Relaxed structures: Ti2Ta2Ge3Si5

In Ti2Ta2Ge3Si5, one Si atom in 10 (next to 4 Ge, 5 Si, 3 Ta and 2 Ti) was replaced by As or In. All runs used one cell of 24 atoms, in which the atoms and the lattice relaxed.

Ti2Ta2Ge3Si5 (C2), relaxed in r2SCAN:
{"group": "C2", "cell": {"a": 8.69, "b": 8.434, "c": 4.855, "beta": 90.03}, "sites": [["Ge", "2a", 0, 0.1533, 0], ["Ge", "2b", 0, 0.3441, 0.5], ["Ge", "2b", 0, 0.6595, 0.5], ["Si", "2a", 0, 0.8449, 0], ["Si", "4c", 0.247, 0.9103, 0.7549], ["Si", "4c", 0.2497, 0.5883, 0.7489], ["Ta", "4c", 0.2483, 0.7511, 0.2476], ["Ti", "2a", 0, 0.5012, 0], ["Ti", "2b", 0, 0.9977, 0.5]]}

Ti2Ta2Ge3Si5 (C2), relaxed in PBEsol:
{"group": "C2", "cell": {"a": 8.681, "b": 8.362, "c": 4.836, "beta": 90.04}, "sites": [["Ge", "2a", 0, 0.1552, 0], ["Ge", "2b", 0, 0.3426, 0.5], ["Ge", "2b", 0, 0.6609, 0.5], ["Si", "2a", 0, 0.8431, 0], ["Si", "4c", 0.2472, 0.9118, 0.7546], ["Si", "4c", 0.2497, 0.5869, 0.7488], ["Ta", "4c", 0.2484, 0.7509, 0.2477], ["Ti", "2a", 0, 0.5013, 0], ["Ti", "2b", 0, 0.9981, 0.5]]}

As substituting for Si (next to 4 Ge, 5 Si, 3 Ta and 2 Ti) in Ti2Ta2Ge3Si5 (C2), 1 in 10, relaxed in r2SCAN:
24
Lattice="4.3608 -4.2523 4.8713 4.3612 4.252 4.8707 -4.3389 4.2516 4.8512" pbc="T T T"
Si 2.155 -0.816 3.711
Ta 2.198 2.143 3.665
Ge 0.019 1.295 4.865
Si 4.355 2.948 4.874
Si 2.192 0.769 6.087
Ta -2.177 2.143 6.058
Si 2.214 3.476 6.058
As -2.156 5.032 6.077
Ge 4.37 -1.309 7.295
Ge 4.357 1.346 7.297
Ge 0.024 2.941 7.285
Ti 4.382 4.226 7.298
Ge 0.069 5.607 7.36
Si 2.17 -0.821 8.494
Si 6.513 0.75 8.502
Ta 2.208 2.143 8.526
Si 2.222 4.998 8.521
Ti 4.357 0.005 9.734
Ge -0.031 1.299 9.662
Si 4.369 2.951 9.738
Ti 0.027 4.249 9.723
Ta 6.534 2.132 10.941
Si 2.225 3.539 10.917
Ti 4.373 4.22 12.161

As substituting for Si (next to 4 Ge, 5 Si, 3 Ta and 2 Ti) in Ti2Ta2Ge3Si5 (C2), 1 in 10, relaxed in PBEsol:
24
Lattice="4.3602 -4.2034 4.8511 4.3602 4.2028 4.8505 -4.3398 4.2028 4.8324" pbc="T T T"
Ta 2.196 2.113 3.649
Si 2.156 -0.785 3.693
Ge 0.017 1.298 4.846
Si 4.353 2.896 4.855
Ta -2.177 2.119 6.035
Si 2.213 3.452 6.034
Si 2.191 0.743 6.063
As -2.157 4.957 6.053
Ge 4.369 -1.313 7.266
Ge 4.358 1.346 7.267
Ge 0.023 2.89 7.256
Ti 4.382 4.182 7.267
Ge 0.065 5.557 7.327
Si 2.169 -0.789 8.461
Si 6.512 0.726 8.468
Ta 2.206 2.113 8.493
Si 2.218 4.927 8.484
Ge -0.031 1.302 9.626
Ti 4.355 0.007 9.695
Si 4.368 2.897 9.698
Ti 0.026 4.202 9.684
Ta 6.532 2.106 10.896
Si 2.223 3.507 10.875
Ti 4.37 4.175 12.112

In substituting for Si (next to 4 Ge, 5 Si, 3 Ta and 2 Ti) in Ti2Ta2Ge3Si5 (C2), 1 in 10, relaxed in r2SCAN:
24
Lattice="4.3722 -4.2437 4.9218 4.3761 4.2499 4.9236 -4.3713 4.2458 4.9228" pbc="T T T"
Si 2.125 -0.754 3.726
Ta 2.222 2.186 3.772
Ti 4.366 0.004 4.927
Ge 0.012 1.293 4.923
Si 4.404 2.958 4.958
Si 2.214 3.509 6.132
Si 2.191 0.755 6.159
In -2.182 4.97 6.166
Ge 4.399 -1.376 7.366
Ge 4.367 1.342 7.384
Ge -0.032 2.945 7.351
Ti 4.279 4.188 7.439
Ge 0.056 5.656 7.471
Si 2.192 -0.761 8.632
Si 6.572 0.745 8.58
Ta 2.188 2.189 8.558
Si 2.176 4.991 8.634
Ti 4.474 -0.026 9.79
Ge -0.051 1.354 9.766
Si 4.351 2.881 9.86
Si 2.219 3.562 11.044
Ta 6.545 2.141 11.063
Ta 2.173 6.299 11.062
Ti 4.387 4.227 12.301

In substituting for Si (next to 4 Ge, 5 Si, 3 Ta and 2 Ti) in Ti2Ta2Ge3Si5 (C2), 1 in 10, relaxed in PBEsol:
24
Lattice="4.3615 -4.2082 4.9 4.3648 4.2135 4.9016 -4.3651 4.2101 4.9048" pbc="T T T"
Si 2.123 -0.735 3.712
Ta 2.215 2.16 3.753
Ti 4.356 0.008 4.906
Ge 0.009 1.298 4.902
Si 4.391 2.914 4.935
Si 2.184 0.734 6.134
Si 2.205 3.492 6.107
In -2.181 4.924 6.142
Ge 4.385 -1.373 7.337
Ge -0.033 2.906 7.323
Ge 4.356 1.344 7.352
Ti 4.272 4.158 7.405
Ge 0.05 5.618 7.435
Si 6.554 0.727 8.543
Ta 2.179 2.163 8.524
Si 2.184 -0.74 8.591
Si 2.168 4.937 8.596
Ge -0.053 1.355 9.73
Ti 4.455 -0.021 9.75
Si 4.339 2.843 9.816
Ta 6.528 2.119 11.016
Si 2.208 3.531 11.001
Ta 2.165 6.246 11.016
Ti 4.371 4.196 12.249
